Relaxed structures: SnGe2Si5

A uniaxial stress strained SnGe2Si5 along [001]. Positive strain is tensile. The atoms and the rest of the lattice relaxed, so that the only stress is the imposed one.

SnGe2Si5 (P-42m), relaxed in SG4 (VASP):
{"group": "P-42m", "cell": {"a": 5.613, "c": 5.599}, "sites": [["Ge", "2e", 0, 0.5, 0], ["Si", "1b", 0.5, 0.5, 0.5], ["Si", "4n", 0.2623, 0.2623, 0.7564], ["Sn", "1c", 0, 0, 0.5]]}

SnGe2Si5 (P-42m), relaxed in LAK (VASP):
{"group": "P-42m", "cell": {"a": 5.704, "c": 5.689}, "sites": [["Ge", "2e", 0, 0.5, 0], ["Si", "1b", 0.5, 0.5, 0.5], ["Si", "4n", 0.2625, 0.2625, 0.7548], ["Sn", "1c", 0, 0, 0.5]]}

SnGe2Si5 (P-42m), -1% uniaxial strain along [001], relaxed in r2SCAN (VASP):
{"group": "P-42m", "cell": {"a": 5.653, "c": 5.574}, "sites": [["Ge", "2e", 0, 0.5, 0], ["Si", "1b", 0.5, 0.5, 0.5], ["Si", "4n", 0.2617, 0.2617, 0.756], ["Sn", "1c", 0, 0, 0.5]]}

SnGe2Si5 (P-42m), -1% uniaxial strain along [001], relaxed in PBEsol (Quantum ESPRESSO):
{"group": "P-42m", "cell": {"a": 5.643, "c": 5.564}, "sites": [["Ge", "2e", 0, 0.5, 0], ["Si", "1b", 0.5, 0.5, 0.5], ["Si", "4n", 0.262, 0.262, 0.7562], ["Sn", "1c", 0, 0, 0.5]]}

SnGe2Si5 (P-42m), -1% uniaxial strain along [001], relaxed in SG4 (VASP):
{"group": "P-42m", "cell": {"a": 5.63, "c": 5.543}, "sites": [["Ge", "2e", 0, 0.5, 0], ["Si", "1b", 0.5, 0.5, 0.5], ["Si", "4n", 0.2623, 0.2623, 0.7564], ["Sn", "1c", 0, 0, 0.5]]}

SnGe2Si5 (P-42m), -1% uniaxial strain along [001], relaxed in LAK (VASP):
{"group": "P-42m", "cell": {"a": 5.718, "c": 5.633}, "sites": [["Ge", "2e", 0, 0.5, 0], ["Si", "1b", 0.5, 0.5, 0.5], ["Si", "4n", 0.2625, 0.2625, 0.7548], ["Sn", "1c", 0, 0, 0.5]]}

SnGe2Si5 (P-42m), +1% uniaxial strain along [001], relaxed in r2SCAN (VASP):
{"group": "P-42m", "cell": {"a": 5.622, "c": 5.687}, "sites": [["Ge", "2e", 0, 0.5, 0], ["Si", "1b", 0.5, 0.5, 0.5], ["Si", "4n", 0.2616, 0.2616, 0.756], ["Sn", "1c", 0, 0, 0.5]]}

SnGe2Si5 (P-42m), +1% uniaxial strain along [001], relaxed in PBEsol (Quantum ESPRESSO):
{"group": "P-42m", "cell": {"a": 5.61, "c": 5.676}, "sites": [["Ge", "2e", 0, 0.5, 0], ["Si", "1b", 0.5, 0.5, 0.5], ["Si", "4n", 0.2618, 0.2618, 0.7561], ["Sn", "1c", 0, 0, 0.5]]}

SnGe2Si5 (P-42m), +1% uniaxial strain along [001], relaxed in SG4 (VASP):
{"group": "P-42m", "cell": {"a": 5.596, "c": 5.655}, "sites": [["Ge", "2e", 0, 0.5, 0], ["Si", "1b", 0.5, 0.5, 0.5], ["Si", "4n", 0.2621, 0.2621, 0.7562], ["Sn", "1c", 0, 0, 0.5]]}

SnGe2Si5 (P-42m), +1% uniaxial strain along [001], relaxed in LAK (VASP):
{"group": "P-42m", "cell": {"a": 5.689, "c": 5.746}, "sites": [["Ge", "2e", 0, 0.5, 0], ["Si", "1b", 0.5, 0.5, 0.5], ["Si", "4n", 0.2624, 0.2624, 0.7548], ["Sn", "1c", 0, 0, 0.5]]}

SnGe2Si5 (P-42m), +2% uniaxial strain along [001], relaxed in r2SCAN (VASP):
{"group": "P-42m", "cell": {"a": 5.608, "c": 5.743}, "sites": [["Ge", "2e", 0, 0.5, 0], ["Si", "1b", 0.5, 0.5, 0.5], ["Si", "4n", 0.2616, 0.2616, 0.756], ["Sn", "1c", 0, 0, 0.5]]}

SnGe2Si5 (P-42m), +2% uniaxial strain along [001], relaxed in PBEsol (Quantum ESPRESSO):
{"group": "P-42m", "cell": {"a": 5.595, "c": 5.733}, "sites": [["Ge", "2e", 0, 0.5, 0], ["Si", "1b", 0.5, 0.5, 0.5], ["Si", "4n", 0.2618, 0.2618, 0.756], ["Sn", "1c", 0, 0, 0.5]]}

SnGe2Si5 (P-42m), +2% uniaxial strain along [001], relaxed in SG4 (VASP):
{"group": "P-42m", "cell": {"a": 5.58, "c": 5.711}, "sites": [["Ge", "2e", 0, 0.5, 0], ["Si", "1b", 0.5, 0.5, 0.5], ["Si", "4n", 0.2622, 0.2622, 0.7562], ["Sn", "1c", 0, 0, 0.5]]}

SnGe2Si5 (P-42m), +2% uniaxial strain along [001], relaxed in LAK (VASP):
{"group": "P-42m", "cell": {"a": 5.676, "c": 5.803}, "sites": [["Ge", "2e", 0, 0.5, 0], ["Si", "1b", 0.5, 0.5, 0.5], ["Si", "4n", 0.2624, 0.2624, 0.7548], ["Sn", "1c", 0, 0, 0.5]]}

SnGe2Si5 (P-42m), +2% uniaxial strain along [001], other dimensions held, relaxed in r2SCAN (VASP):
{"group": "P-42m", "cell": {"a": 5.637, "c": 5.743}, "sites": [["Ge", "2e", 0, 0.5, 0], ["Si", "1b", 0.5, 0.5, 0.5], ["Si", "4n", 0.2615, 0.2615, 0.7559], ["Sn", "1c", 0, 0, 0.5]]}

SnGe2Si5 (P-42m), +2% uniaxial strain along [001], other dimensions held, relaxed in PBEsol (Quantum ESPRESSO):
{"group": "P-42m", "cell": {"a": 5.626, "c": 5.733}, "sites": [["Ge", "2e", 0, 0.5, 0], ["Si", "1b", 0.5, 0.5, 0.5], ["Si", "4n", 0.2617, 0.2617, 0.7559], ["Sn", "1c", 0, 0, 0.5]]}

SnGe2Si5 (P-42m), +2% uniaxial strain along [001], other dimensions held, relaxed in SG4 (VASP):
{"group": "P-42m", "cell": {"a": 5.613, "c": 5.711}, "sites": [["Ge", "2e", 0, 0.5, 0], ["Si", "1b", 0.5, 0.5, 0.5], ["Si", "4n", 0.2621, 0.2621, 0.7561], ["Sn", "1c", 0, 0, 0.5]]}

SnGe2Si5 (P-42m), +2% uniaxial strain along [001], other dimensions held, relaxed in LAK (VASP):
{"group": "P-42m", "cell": {"a": 5.704, "c": 5.803}, "sites": [["Ge", "2e", 0, 0.5, 0], ["Si", "1b", 0.5, 0.5, 0.5], ["Si", "4n", 0.2623, 0.2623, 0.7547], ["Sn", "1c", 0, 0, 0.5]]}
